Magnetic moments of La5MnPb3 (P63/mcm)

The starting structure is Materials Project mp-1106340.

Method
VASP relaxed the atoms and the lattice in PBE, with PBE PAW potentials (Mn_pv, La, Pb_d), a 520 eV cutoff, Gaussian smearing of 0.1 eV and 3×3×4 k-points along the computed cell's own vectors. The spins are collinear and spin–orbit coupling is left out, so no moment has an orbital part. An atom's moment is the part within a sphere round it, so the atoms' moments needn't add up to the cell's. In a test, such moments on V to Ni lay typically 0.2 to 0.4 μB from measured ordered moments. In a test, a search of spin orders like the one below ended with antiparallel spins for three in four known antiferromagnets, and with parallel ones for seven in eight ferromagnets.

Computing times, on virtual CPUs of a shared server
Method | k-points | Work | Runs | Total CPU time
PBE (VASP) | 3×3×4 | 1 cell of 18 atoms, relaxed | 7 | 10 h
A total includes any relaxation, mostly from another method's geometry, and further runs for band edges, spin states, other properties or references, whose cells and meshes can differ.

A machine-learned potential finds that the relaxed structure, once disturbed, distorts and gains about 16 meV per atom or more. The PBE formation energy is against the pure elements, each relaxed by the same method, and has no fitted corrections. In a test on known compounds, such values lay typically 0.05 eV per atom from measured enthalpies, and over 0.18 in one case of ten. It doesn't show whether the crystal is stable against other compounds.

Structure
The crystal is hexagonal (P63/mcm). Its 18-atom cell in POSCAR format:
La5MnPb3
1.0
9.8025 0 0
-4.9012 8.4892 0
0 0 7.0174
Mn La Pb
2 10 6
Direct
0 0 0
0 0 0.5
0.7435 0 0.75
0 0.7435 0.75
0.2565 0.2565 0.75
0.2565 0 0.25
0 0.2565 0.25
0.7435 0.7435 0.25
0.3333 0.6667 0
0.6667 0.3333 0
0.6667 0.3333 0.5
0.3333 0.6667 0.5
0.3888 0 0.75
0 0.3888 0.75
0.6112 0.6112 0.75
0.6112 0 0.25
0 0.6112 0.25
0.3888 0.3888 0.25

Spin moments in μB, in the same order of atoms:
PBE: 3.42 3.42 −0.12 −0.12 −0.12 −0.12 −0.12 −0.12 −0.12 −0.12 −0.12 −0.12 0.05 0.05 0.05 0.05 0.05 0.05

Results
Property | Method and value
Net spin moment of the 18-atom cell | PBE gives 4.90 μB
Formation energy | PBE gives −0.369 eV/atom
Volume | PBE gives 32.44 Å³ per atom

In PBE the state given has parallel spins, and no gap or one of under 0.1 eV. Its spins started with sizes of 4 μB on Mn. The crystal was first relaxed from a start with parallel spins, and one other pattern of signs was then tried at that geometry. The first state is the one given. The other had antiparallel spins that cancel, and lay 46 meV per atom of Mn above it. An order that wasn't tried may lie lower. The relaxation kept the symmetry of the atoms and their starting spins. Any distortions of under 0.02 Å were then averaged out.